Relaxed structures: CuAsS

One point defect at a time was put into CuAsS: S vacancy; S-on-Cu antisite; Cu-on-As antisite. The perfect cell has 24 atoms. Its lattice was held, and the atoms relaxed.

A neutral S-on-Cu antisite in CuAsS (Pnma), 24-atom cell, relaxed in r2SCAN (VASP):
24
Lattice="0 3.7687 5.4103 0 -3.7687 5.4103 11.3398 0 0" pbc="T T T"
S 7.652 0.942 1.837
As 11.157 0.942 1.845
Cu 7.705 -1.048 2.966
As 0.165 -0.954 3.465
S 3.8 0.942 3.578
S 3.844 -1.334 3.757
S 9.461 -0.957 4.443
S 9.461 2.841 4.443
As 5.944 -1.14 4.573
As 5.944 3.024 4.573
Cu 1.933 -1.03 5.053
Cu 1.933 2.914 5.053
Cu 9.327 -2.827 5.72
As 5.276 0.942 5.747
Cu 9.287 0.942 5.706
S 1.804 0.942 6.224
S 1.831 -2.827 6.362
As 5.572 -2.827 6.361
S 7.454 0.942 7.008
As 11.132 0.942 7.247
Cu 3.679 0.942 7.469
Cu 7.705 -0.837 8.376
As 0.165 -0.93 8.876
S 3.844 -0.55 9.168

A neutral S-on-Cu antisite in CuAsS (Pnma), 24-atom cell, relaxed in PBEsol (VASP):
24
Lattice="0 3.7581 5.3669 0 -3.7581 5.3669 11.262 0 0" pbc="T T T"
As 11.066 0.94 1.845
S 7.585 0.94 1.856
Cu 7.671 -1.05 2.931
As 0.183 -0.964 3.446
S 3.804 0.94 3.517
S 3.806 -1.338 3.71
S 9.381 -0.964 4.425
S 9.381 2.843 4.425
As 5.92 -1.164 4.54
As 5.92 3.043 4.54
Cu 1.949 -1.045 5.029
Cu 1.949 2.924 5.029
Cu 9.205 0.94 5.634
Cu 9.231 -2.819 5.688
As 5.223 0.94 5.672
S 1.804 0.94 6.122
S 1.851 -2.819 6.344
As 5.475 -2.819 6.356
S 7.402 0.94 6.951
As 11.042 0.94 7.165
Cu 3.636 0.94 7.394
Cu 7.671 -0.829 8.298
As 0.183 -0.916 8.813
S 3.806 -0.541 9.077

A neutral Cu-on-As antisite in CuAsS (Pnma), 24-atom cell, relaxed in r2SCAN (VASP):
24
Lattice="0 3.7687 5.4103 0 -3.7687 5.4103 11.3398 0 0" pbc="T T T"
S 7.576 0.963 1.792
As 11.233 1.013 1.966
Cu 3.664 0.922 2.292
Cu 7.693 -0.942 3.044
As 0.181 -0.942 3.474
S 3.783 -0.942 3.616
S 9.475 -0.942 4.47
As 5.789 2.827 4.543
As 5.846 -0.942 4.573
S 9.347 2.827 4.652
Cu 1.991 -0.942 5.035
Cu 2.15 2.827 5.12
Cu 9.422 -2.808 5.833
Cu 9.422 0.924 5.833
As 5.533 -2.822 6.219
As 5.533 0.937 6.219
S 1.886 -2.841 6.284
S 1.886 0.956 6.284
S 7.576 0.921 7.203
As 11.233 0.872 7.377
Cu 3.664 0.962 7.703
Cu 7.703 -0.942 8.535
Cu 11.106 -0.942 8.812
S 3.724 -0.942 8.968

A neutral Cu-on-As antisite in CuAsS (Pnma), 24-atom cell, relaxed in PBEsol (VASP):
24
Lattice="0 3.7581 5.3669 0 -3.7581 5.3669 11.262 0 0" pbc="T T T"
S 7.544 0.957 1.792
As 11.147 1.031 1.962
Cu 3.623 0.914 2.278
Cu 7.651 -0.94 3.013
As 0.188 -0.94 3.451
S 3.734 -0.94 3.572
As 5.814 -0.94 4.528
S 9.393 -0.94 4.454
As 5.759 2.819 4.487
S 9.287 2.819 4.626
Cu 1.986 -0.94 5.011
Cu 2.101 2.819 5.045
Cu 9.349 -2.793 5.782
Cu 9.349 0.914 5.782
S 1.878 -2.838 6.214
As 5.484 -2.819 6.171
As 5.484 0.94 6.171
S 1.878 0.959 6.214
S 7.544 0.922 7.159
As 11.147 0.848 7.329
Cu 3.623 0.965 7.645
Cu 7.673 -0.94 8.448
Cu 11.094 -0.94 8.805
S 3.676 -0.94 8.867
